Relaxed structures: MgAu

In MgAu, every Au atom was replaced by Li, Y, Pd or Ag. Each began in the structure of MgAu, and the atoms and the lattice relaxed within its symmetry.

MgLi (Pm-3m), relaxed in r2SCAN (VASP):
{"group": "Pm-3m", "cell": {"a": 3.413}, "sites": [["Li", "1a", 0, 0, 0], ["Mg", "1b", 0.5, 0.5, 0.5]]}

MgLi (Pm-3m), held on the lattice of MgAu, relaxed in PBEsol (our DFT code):
{"group": "Pm-3m", "cell": {"a": 3.259}, "sites": [["Li", "1a", 0, 0, 0], ["Mg", "1b", 0.5, 0.5, 0.5]]}

MgLi (Pm-3m), held on the lattice of MgAu, relaxed in LDA (GPAW):
{"group": "Pm-3m", "cell": {"a": 3.223}, "sites": [["Li", "1a", 0, 0, 0], ["Mg", "1b", 0.5, 0.5, 0.5]]}

MgLi (Pm-3m), held on the lattice of MgAu, relaxed in r2SCAN (VASP):
{"group": "Pm-3m", "cell": {"a": 3.267}, "sites": [["Li", "1a", 0, 0, 0], ["Mg", "1b", 0.5, 0.5, 0.5]]}
